Crystal record: CoPd2Ni2 (R3m)

This crystal was derived from CoPt2Ni2 (R3m; itself made from Ni by substitution) by replacing Pt by Pd.

VASP relaxed the cell in PBEsol, with PBE PAW potentials (Co, Ni, Pd), a 450 eV cutoff, Gaussian smearing of 0.1 eV. That geometry also served for r2SCAN (VASP). A copy was also relaxed with the machine-learned potential PET-OMat-S.

Computing times, on virtual CPUs of a shared server
Method | k-points | One run
PBEsol (VASP) | 15×15×15 | 3.2 min on 6 CPUs
r2SCAN (VASP) | 15×15×15 | 10 min on 16 CPUs
PET-OMat-S | n/a | under 1 s on 1 CPU
One run is the wall time to compute the 5-atom cell from scratch, at fixed geometry with those k-points, plus any analysis of its bands, orbitals and charges, which differs between methods.

The density of states is a broadened average over interpolated bands, and can be 20% or more from the value at the Fermi level itself. The spins were started parallel, and another order may lie lower. The k-mesh alone can make changes of about 3% in the density of states, so its trend here is hardly resolved.

{"space_group": "R3m (No. 160, hexagonal axes)", "abc_angstrom": [2.612, 2.612, 31.178], "angles": [90, 90, 120], "sites": [["Co", "3a", 0, 0, 0.997], ["Ni", "3a", 0, 0, 0.6033], ["Ni", "3a", 0, 0, 0.7999], ["Pd", "3a", 0, 0, 0.2012], ["Pd", "3a", 0, 0, 0.3985]]}

Formation energy (eV/atom): PBEsol gives 0.080, PET-OMat-S gives 0.066
Spin moment per atom (μB): PBEsol gives 0.73, r2SCAN gives 0.81
Volume per atom (Å³): PBEsol gives 12.28, PET-OMat-S gives 12.82
Bulk modulus (GPa): PET-OMat-S gives 181
Density of states within 0.4 eV of E_F (states/eV per atom): PBEsol gives 1.33, r2SCAN gives 1.07

It has no band gap in PBEsol, and the states at the Fermi level are mainly Ni d, Pd d and Co d.

At 0 K, PET-OMat-S finds no imaginary vibration in a supercell of 80 atoms. In PBEsol it is unstable against its elements.